Relaxed structures: LiRhO2

One point defect at a time was put into LiRhO2: Rh-on-Li antisite; Rh vacancy. The perfect cell has 28 atoms. Its lattice was held, and the atoms relaxed.

LiRhO2 (R-3m), relaxed in HSE06:
{"group": "R-3m", "cell": {"a": 3.021, "c": 14.15}, "sites": [["Li", "3a", 0, 0, 0], ["O", "6c", 0, 0, 0.2423], ["Rh", "3b", 0, 0, 0.5]]}

A neutral Rh-on-Li antisite in LiRhO2 (R-3m), 28-atom cell, spin-polarized, relaxed in HSE06:
{"group": "R-3", "cell": {"a": 7.992, "c": 14.15}, "sites": [["Li", "18f", 0.0473, 0.8134, 0.6668], ["O", "6c", 0, 0, 0.2451], ["O", "18f", 0.0433, 0.8072, 0.424], ["O", "18f", 0.0528, 0.8077, 0.9056], ["Rh", "3a", 0, 0, 0], ["Rh", "3b", 0, 0, 0.5], ["Rh", "18f", 0.051, 0.8121, 0.1684]]}

A neutral Rh-on-Li antisite in LiRhO2 (R-3m), 28-atom cell, spin-polarized, relaxed in PBEsol:
{"group": "R-3", "cell": {"a": 8.059, "c": 13.908}, "sites": [["Li", "18f", 0.0443, 0.2306, 0.6659], ["O", "6c", 0, 0, 0.2483], ["O", "18f", 0.0409, 0.2351, 0.4236], ["O", "18f", 0.0507, 0.2358, 0.906], ["Rh", "3a", 0, 0, 0], ["Rh", "3b", 0, 0, 0.5], ["Rh", "18f", 0.0505, 0.2391, 0.1708]]}

A neutral Rh-on-Li antisite in LiRhO2 (R-3m), 28-atom cell, spin-polarized, relaxed in r2SCAN:
{"group": "R-3", "cell": {"a": 8.043, "c": 14.09}, "sites": [["Li", "18f", 0.0451, 0.8132, 0.6665], ["O", "6c", 0, 0, 0.2471], ["O", "18f", 0.0426, 0.8068, 0.4227], ["O", "18f", 0.0525, 0.8101, 0.9072], ["Rh", "3a", 0, 0, 0], ["Rh", "3b", 0, 0, 0.5], ["Rh", "18f", 0.051, 0.8119, 0.1691]]}

A neutral Rh vacancy in LiRhO2 (R-3m), 28-atom cell, spin-polarized, relaxed in HSE06:
{"group": "R-3", "cell": {"a": 7.992, "c": 14.15}, "sites": [["Li", "3b", 0, 0, 0.5], ["Li", "18f", 0.0436, 0.8186, 0.1593], ["O", "6c", 0, 0, 0.2579], ["O", "18f", 0.0465, 0.809, 0.4081], ["O", "18f", 0.0527, 0.7868, 0.9229], ["Rh", "18f", 0.0505, 0.8082, 0.6669]]}

A neutral Rh vacancy in LiRhO2 (R-3m), 28-atom cell, spin-polarized, relaxed in PBEsol:
{"group": "R-3", "cell": {"a": 8.059, "c": 13.908}, "sites": [["Li", "3a", 0, 0, 0], ["Li", "18f", 0.0414, 0.2215, 0.6571], ["O", "6c", 0, 0, 0.2433], ["O", "18f", 0.0474, 0.2377, 0.908], ["O", "18f", 0.0519, 0.2658, 0.4217], ["Rh", "18f", 0.05, 0.2412, 0.1671]]}

A neutral Rh vacancy in LiRhO2 (R-3m), 28-atom cell, spin-polarized, relaxed in r2SCAN:
{"group": "R-3", "cell": {"a": 8.043, "c": 14.09}, "sites": [["Li", "3b", 0, 0, 0.5], ["Li", "18f", 0.0429, 0.8196, 0.1583], ["O", "6c", 0, 0, 0.2565], ["O", "18f", 0.0469, 0.8093, 0.4091], ["O", "18f", 0.0522, 0.7873, 0.9217], ["Rh", "18f", 0.0504, 0.8083, 0.667]]}
